Relaxed structures: CoPtGeSi

In CoPtGeSi, every Co atom was replaced by Pd or Ir. Each began in the structure of CoPtGeSi, and the atoms and the lattice relaxed within its symmetry.

PdPtGeSi (Pm), relaxed in PBE:
{"group": "Pm", "cell": {"a": 5.714, "b": 3.633, "c": 6.164, "beta": 90.49}, "sites": [["Ge", "1b", 0.3205, 0.5, 0.9173], ["Ge", "1b", 0.8149, 0.5, 0.5844], ["Pd", "1a", 0.9986, 0, 0.8148], ["Pd", "1b", 0.4984, 0.5, 0.3018], ["Pt", "1a", 0.4953, 0, 0.6845], ["Pt", "1b", 0.9992, 0.5, 0.1984], ["Si", "1a", 0.1826, 0, 0.4161], ["Si", "1a", 0.6905, 0, 0.0827]]}

PdPtGeSi (Pm), relaxed in r2SCAN:
{"group": "Pm", "cell": {"a": 5.671, "b": 3.603, "c": 6.117, "beta": 90.45}, "sites": [["Ge", "1b", 0.3204, 0.5, 0.9181], ["Ge", "1b", 0.8147, 0.5, 0.5834], ["Pd", "1a", 0.9983, 0, 0.8138], ["Pd", "1b", 0.4996, 0.5, 0.3016], ["Pt", "1a", 0.4953, 0, 0.6857], ["Pt", "1b", 0.0002, 0.5, 0.1987], ["Si", "1a", 0.1818, 0, 0.4175], ["Si", "1a", 0.6897, 0, 0.0812]]}

IrPtGeSi (Pm), relaxed in PBE:
{"group": "Pm", "cell": {"a": 5.541, "b": 3.645, "c": 6.185, "beta": 90.2}, "sites": [["Ge", "1b", 0.3132, 0.5, 0.0835], ["Ge", "1b", 0.8189, 0.5, 0.4137], ["Ir", "1a", 0.9936, 0, 0.1918], ["Ir", "1b", 0.505, 0.5, 0.7097], ["Pt", "1a", 0.4954, 0, 0.3112], ["Pt", "1b", 0.0034, 0.5, 0.7924], ["Si", "1a", 0.1882, 0, 0.5817], ["Si", "1a", 0.6822, 0, 0.9161]]}

IrPtGeSi (Pm), relaxed in r2SCAN:
{"group": "Pm", "cell": {"a": 5.505, "b": 3.612, "c": 6.141, "beta": 90.16}, "sites": [["Ge", "1b", 0.3135, 0.5, 0.0822], ["Ge", "1b", 0.819, 0.5, 0.415], ["Ir", "1a", 0.994, 0, 0.1934], ["Ir", "1b", 0.5054, 0.5, 0.7096], ["Pt", "1a", 0.4955, 0, 0.3096], ["Pt", "1b", 0.0039, 0.5, 0.7925], ["Si", "1a", 0.1872, 0, 0.58], ["Si", "1a", 0.6815, 0, 0.9176]]}

PdPtGeSi (Pm), held on the lattice of CoPtGeSi, relaxed in PBE:
{"group": "Pm", "cell": {"a": 5.368, "b": 3.53, "c": 6.06, "beta": 90.65}, "sites": [["Ge", "1b", 0.3298, 0.5, 0.9194], ["Ge", "1b", 0.8283, 0.5, 0.5823], ["Pd", "1a", 0.0049, 0, 0.8184], ["Pd", "1b", 0.4901, 0.5, 0.3098], ["Pt", "1a", 0.5032, 0, 0.6818], ["Pt", "1b", 0.9897, 0.5, 0.1899], ["Si", "1a", 0.175, 0, 0.4167], ["Si", "1a", 0.679, 0, 0.0818]]}

PdPtGeSi (Pm), held on the lattice of CoPtGeSi, relaxed in r2SCAN:
{"group": "Pm", "cell": {"a": 5.328, "b": 3.496, "c": 6.015, "beta": 90.59}, "sites": [["Ge", "1b", 0.3298, 0.5, 0.9205], ["Ge", "1b", 0.8279, 0.5, 0.5811], ["Pd", "1a", 0.0047, 0, 0.8174], ["Pd", "1b", 0.4908, 0.5, 0.3096], ["Pt", "1a", 0.5032, 0, 0.6827], ["Pt", "1b", 0.9905, 0.5, 0.1901], ["Si", "1a", 0.1744, 0, 0.4183], ["Si", "1a", 0.6787, 0, 0.0803]]}
